Relaxed structures: La2PdAl2

In La2PdAl2, one Al atom in 12 (4-fold site) was replaced by Ni or Ga. All runs used one cell of 30 atoms, in which the atoms and the lattice relaxed.

La2PdAl2 (C2/m), relaxed in PBEsol:
{"group": "C2/m", "cell": {"a": 10.826, "b": 4.647, "c": 10.118, "beta": 114.26}, "sites": [["Al", "4i", 0.0993, 0, 0.9528], ["Al", "4i", 0.1201, 0.5, 0.6148], ["La", "4i", 0.0795, 0, 0.3803], ["La", "4i", 0.1668, 0.5, 0.1949], ["Pd", "4i", 0.1511, 0.5, 0.8777]]}

La2PdAl2 (C2/m), relaxed in r2SCAN+rVV10:
{"group": "C2/m", "cell": {"a": 10.865, "b": 4.705, "c": 10.216, "beta": 114.14}, "sites": [["Al", "4i", 0.0994, 0, 0.9538], ["Al", "4i", 0.1184, 0.5, 0.6144], ["La", "4i", 0.0798, 0, 0.3794], ["La", "4i", 0.1675, 0.5, 0.1931], ["Pd", "4i", 0.1507, 0.5, 0.8771]]}

La2PdAl2 (C2/m), relaxed in HSE06:
{"group": "C2/m", "cell": {"a": 10.881, "b": 4.755, "c": 10.374, "beta": 114.8}, "sites": [["Al", "4i", 0.0994, 0, 0.9544], ["Al", "4i", 0.1186, 0.5, 0.614], ["La", "4i", 0.0788, 0, 0.3794], ["La", "4i", 0.1712, 0.5, 0.1883], ["Pd", "4i", 0.146, 0.5, 0.8733]]}

Ni substituting for Al (4-fold site) in La2PdAl2 (C2/m), 1 in 12, relaxed in r2SCAN:
30
Lattice="-5.4692 -7.0881 -0.0334 -5.4692 7.0881 -0.0334 4.5763 0 -9.3222" pbc="T T T"
Al -2.191 -2.391 -8.941
Al 3.305 0 -8.905
Al -2.191 2.391 -8.941
Pd -3.119 -4.735 -8.212
Pd -3.008 0 -8.183
Pd -3.119 4.735 -8.212
La -5.336 -2.178 -7.817
La -5.336 2.178 -7.817
La 0.072 0 -7.512
Al -3.964 -4.701 -5.775
La -1.74 -2.397 -5.82
La -7.229 0 -5.773
Al -3.914 0 -5.767
La -1.74 2.397 -5.82
Al -3.964 4.701 -5.775
Al -2.401 -4.664 -3.626
La -4.588 -2.319 -3.561
Al -2.336 0 -3.625
La -4.588 2.319 -3.561
Al -2.401 4.664 -3.626
La 0.999 0 -3.27
La -0.984 -2.33 -1.764
La -6.601 0 -1.766
La -0.984 2.33 -1.764
Pd -3.259 -4.561 -1.221
Pd -3.282 0 -1.161
Pd -3.259 4.561 -1.221
Ni -9.853 0 -0.524
Al -4.21 -2.296 -0.437
Al -4.21 2.296 -0.437

Ni substituting for Al (4-fold site) in La2PdAl2 (C2/m), 1 in 12, relaxed in PBEsol:
30
Lattice="-5.4297 -6.9566 -0.0776 -5.4297 6.9566 -0.0776 4.4664 0 -9.087" pbc="T T T"
Al -2.268 -2.336 -8.777
Al -2.268 2.336 -8.777
Al 3.186 0 -8.665
Pd -3.173 0 -8.178
Pd -3.181 -4.647 -8.056
Pd -3.181 4.647 -8.056
La -5.426 -2.164 -7.615
La -5.426 2.164 -7.615
La -0.059 0 -7.318
Al -4.004 -4.658 -5.652
La -1.777 -2.377 -5.728
La -7.184 0 -5.701
Al -3.891 0 -5.724
La -1.777 2.377 -5.728
Al -4.004 4.658 -5.652
Al -2.361 -4.595 -3.558
Al -2.302 0 -3.602
Al -2.361 4.595 -3.558
La -4.546 -2.291 -3.536
La -4.546 2.291 -3.536
La 0.981 0 -3.152
La -6.444 0 -1.865
La -0.963 -2.288 -1.767
La -0.963 2.288 -1.767
Pd -3.264 -4.548 -1.187
Pd -3.248 0 -1.173
Pd -3.264 4.548 -1.187
Ni -9.831 0 -0.577
Al -4.174 -2.275 -0.462
Al -4.174 2.275 -0.462

Ni substituting for Al (4-fold site) in La2PdAl2 (C2/m), 1 in 12, relaxed in r2SCAN+rVV10:
30
Lattice="-5.4554 -7.0455 -0.0819 -5.4554 7.0455 -0.0819 4.4811 0 -9.1728" pbc="T T T"
Al -2.279 -2.367 -8.873
Al -2.279 2.367 -8.873
Al 3.206 0 -8.767
Pd -3.161 0 -8.216
Pd -3.207 -4.707 -8.148
Pd -3.207 4.707 -8.148
La -5.439 -2.186 -7.721
La -5.439 2.186 -7.721
La -0.04 0 -7.389
La -1.781 -2.404 -5.795
La -7.227 0 -5.781
Al -3.92 0 -5.759
La -1.781 2.404 -5.795
Al -4.011 -4.703 -5.712
Al -4.011 4.703 -5.712
Al -2.402 -4.649 -3.61
Al -2.334 0 -3.638
Al -2.402 4.649 -3.61
La -4.59 -2.312 -3.55
La -4.59 2.312 -3.55
La 0.973 0 -3.181
La -6.519 0 -1.861
La -0.98 -2.319 -1.781
La -0.98 2.319 -1.781
Pd -3.264 -4.563 -1.21
Pd -3.263 0 -1.173
Pd -3.264 4.563 -1.21
Ni -9.852 0 -0.576
Al -4.204 -2.288 -0.455
Al -4.204 2.288 -0.455

Ni substituting for Al (4-fold site) in La2PdAl2 (C2/m), 1 in 12, relaxed in HSE06:
30
Lattice="-5.5099 -7.0701 0.0375 -5.5099 7.0701 0.0375 4.7318 0 -9.443" pbc="T T T"
Al -2.052 -2.399 -8.961
Al 3.451 0 -9.003
Al -2.052 2.399 -8.961
Pd -3.018 -4.719 -8.237
Pd -3.018 4.719 -8.237
Pd -2.779 0 -8.046
La -5.187 -2.127 -7.87
La -5.187 2.127 -7.87
La 0.247 0 -7.593
Al -3.937 -4.635 -5.784
La -1.689 -2.368 -5.822
La -1.689 2.368 -5.822
Al -3.937 4.635 -5.784
La -7.264 0 -5.727
Al -3.944 0 -5.711
Al -2.408 -4.626 -3.615
Al -2.329 0 -3.589
Al -2.408 4.626 -3.615
La -4.609 -2.291 -3.508
La -4.609 2.291 -3.508
La 1.03 0 -3.403
La -0.984 -2.304 -1.733
La -0.984 2.304 -1.733
La -6.746 0 -1.614
Pd -3.243 -4.502 -1.203
Pd -3.243 4.502 -1.203
Pd -3.307 0 -1.112
Ni -9.952 0 -0.473
Al -4.237 -2.284 -0.391
Al -4.237 2.284 -0.391

Ga substituting for Al (4-fold site) in La2PdAl2 (C2/m), 1 in 12, relaxed in r2SCAN (doubtful: two programs disagree under PBEsol):
30
Lattice="-5.4148 -7.1177 -0.0845 -5.4148 7.1177 -0.0845 4.4419 0 -9.3781" pbc="T T T"
Al -2.252 -2.396 -9.036
Al -2.252 2.396 -9.036
Al 3.154 0 -8.949
Pd -3.126 -4.757 -8.295
Pd -3.097 0 -8.278
Pd -3.126 4.757 -8.295
La -5.381 -2.341 -7.777
La -5.381 2.341 -7.777
La 0.012 0 -7.656
Al -3.957 -4.735 -5.874
La -1.784 -2.372 -5.884
La -7.212 0 -5.946
Al -3.95 0 -5.867
La -1.784 2.372 -5.884
Al -3.957 4.735 -5.874
Al -2.426 -4.727 -3.683
La -4.595 -2.36 -3.662
Al -2.41 0 -3.675
La -4.595 2.36 -3.662
Al -2.426 4.727 -3.683
La 0.852 0 -3.556
La -0.994 -2.372 -1.809
La -6.469 0 -1.842
La -0.994 2.372 -1.809
Pd -3.261 -4.707 -1.265
Pd -3.261 4.707 -1.265
Pd -3.275 0 -1.249
Ga -9.609 0 -0.605
Al -4.131 -2.366 -0.507
Al -4.131 2.366 -0.507

Ga substituting for Al (4-fold site) in La2PdAl2 (C2/m), 1 in 12, relaxed in PBEsol (doubtful: two programs disagree under PBEsol):
30
Lattice="-5.3997 -6.9755 -0.1243 -5.3997 6.9755 -0.1243 4.3566 0 -9.1295" pbc="T T T"
Al -2.32 -2.339 -8.85
Al -2.32 2.339 -8.85
Al 3.071 0 -8.72
Pd -3.207 -4.658 -8.162
Pd -3.202 0 -8.173
Pd -3.207 4.658 -8.162
La -5.48 -2.303 -7.581
La -5.48 2.303 -7.581
La -0.097 0 -7.43
La -7.236 0 -5.876
Al -4.021 -4.65 -5.76
La -1.836 -2.329 -5.772
Al -4.004 0 -5.766
La -1.836 2.329 -5.772
Al -4.021 4.65 -5.76
Al -2.417 -4.638 -3.619
La -4.596 -2.318 -3.609
Al -2.405 0 -3.619
La -4.596 2.318 -3.609
Al -2.417 4.638 -3.619
La 0.826 0 -3.453
La -6.392 0 -1.92
La -0.957 -2.326 -1.825
La -0.957 2.326 -1.825
Pd -3.235 -4.634 -1.217
Pd -3.24 0 -1.213
Pd -3.235 4.634 -1.217
Ga -9.586 0 -0.655
Al -4.118 -2.322 -0.527
Al -4.118 2.322 -0.527

Ga substituting for Al (4-fold site) in La2PdAl2 (C2/m), 1 in 12, relaxed in r2SCAN+rVV10:
30
Lattice="-5.4155 -7.0659 -0.1288 -5.4155 7.0659 -0.1288 4.3633 0 -9.2258" pbc="T T T"
Al -2.33 -2.374 -8.959
Al -2.33 2.374 -8.959
Al 3.08 0 -8.826
Pd -3.222 -4.721 -8.246
Pd -3.208 0 -8.245
Pd -3.222 4.721 -8.246
La -5.482 -2.332 -7.685
La -5.482 2.332 -7.685
La -0.086 0 -7.524
La -7.253 0 -5.96
La -1.833 -2.359 -5.851
La -1.833 2.359 -5.851
Al -4.018 -4.708 -5.817
Al -4.003 0 -5.819
Al -4.018 4.708 -5.817
Al -2.445 -4.697 -3.67
Al -2.431 0 -3.668
Al -2.445 4.697 -3.67
La -4.625 -2.345 -3.634
La -4.625 2.345 -3.634
La 0.817 0 -3.476
La -6.438 0 -1.921
La -0.977 -2.357 -1.833
La -0.977 2.357 -1.833
Pd -3.246 -4.682 -1.243
Pd -3.252 0 -1.234
Pd -3.246 4.682 -1.243
Ga -9.616 0 -0.657
Al -4.135 -2.35 -0.523
Al -4.135 2.35 -0.523

Ga substituting for Al (4-fold site) in La2PdAl2 (C2/m), 1 in 12, relaxed in HSE06:
30
Lattice="-5.3932 -7.149 -0.0373 -5.3932 7.149 -0.0373 4.5079 0 -9.5011" pbc="T T T"
Al -2.158 -2.408 -9.078
Al -2.158 2.408 -9.078
Al 3.227 0 -9.036
Pd -3.016 -4.777 -8.316
Pd -2.955 0 -8.275
Pd -3.016 4.777 -8.316
La -5.243 -2.341 -7.834
La 0.134 0 -7.765
La -5.243 2.341 -7.834
Al -3.881 -4.743 -5.905
La -1.721 -2.376 -5.903
La -7.148 0 -5.912
Al -3.888 0 -5.887
La -1.721 2.376 -5.903
Al -3.881 4.743 -5.905
Al -2.389 -4.739 -3.687
La -4.544 -2.361 -3.67
Al -2.368 0 -3.676
La -4.544 2.361 -3.67
Al -2.389 4.739 -3.687
La 0.887 0 -3.627
La -1.02 -2.377 -1.777
La -6.488 0 -1.758
La -1.02 2.377 -1.777
Pd -3.267 -4.72 -1.284
Pd -3.29 0 -1.259
Pd -3.267 4.72 -1.284
Ga -9.571 0 -0.553
Al -4.12 -2.38 -0.491
Al -4.12 2.38 -0.491
